Relaxed structures: Mg4In3Cd

In Mg4In3Cd, a fraction x of the Cd atoms was replaced by Al. Every composition used one cell of 16 atoms with 2 of these sites, and the atoms and the lattice relaxed.

Mg4In3Cd (P4/mmm), relaxed in r2SCAN (VASP):
{"group": "P4/mmm", "cell": {"a": 3.203, "c": 17.329}, "sites": [["Cd", "1d", 0.5, 0.5, 0.5], ["In", "1c", 0.5, 0.5, 0], ["In", "2h", 0.5, 0.5, 0.253], ["Mg", "2g", 0, 0, 0.1269], ["Mg", "2g", 0, 0, 0.3803]]}

Mg4In3Cd (P4/mmm), relaxed in PBEsol (VASP):
{"group": "P4/mmm", "cell": {"a": 3.199, "c": 17.208}, "sites": [["Cd", "1d", 0.5, 0.5, 0.5], ["In", "1c", 0.5, 0.5, 0], ["In", "2h", 0.5, 0.5, 0.2532], ["Mg", "2g", 0, 0, 0.1269], ["Mg", "2g", 0, 0, 0.3809]]}

Mg8In6AlCd (I4/mmm), relaxed in PBEsol (VASP):
{"group": "I4/mmm", "cell": {"a": 4.518, "c": 34.195}, "sites": [["Al", "2b", 0, 0, 0.5], ["Cd", "2a", 0, 0, 0], ["In", "4e", 0, 0, 0.1226], ["In", "4e", 0, 0, 0.25], ["In", "4e", 0, 0, 0.3773], ["Mg", "8g", 0, 0.5, 0.0583], ["Mg", "8g", 0, 0.5, 0.1863]]}

Mg4In3Al (P4/mmm), relaxed in r2SCAN (VASP):
{"group": "P4/mmm", "cell": {"a": 3.168, "c": 17.277}, "sites": [["Al", "1d", 0.5, 0.5, 0.5], ["In", "1c", 0.5, 0.5, 0], ["In", "2h", 0.5, 0.5, 0.2556], ["Mg", "2g", 0, 0, 0.1279], ["Mg", "2g", 0, 0, 0.3856]]}

Mg4In3Al (P4/mmm), relaxed in PBEsol (VASP):
{"group": "P4/mmm", "cell": {"a": 3.165, "c": 17.229}, "sites": [["Al", "1d", 0.5, 0.5, 0.5], ["In", "1c", 0.5, 0.5, 0], ["In", "2h", 0.5, 0.5, 0.2554], ["Mg", "2g", 0, 0, 0.1281], ["Mg", "2g", 0, 0, 0.385]]}
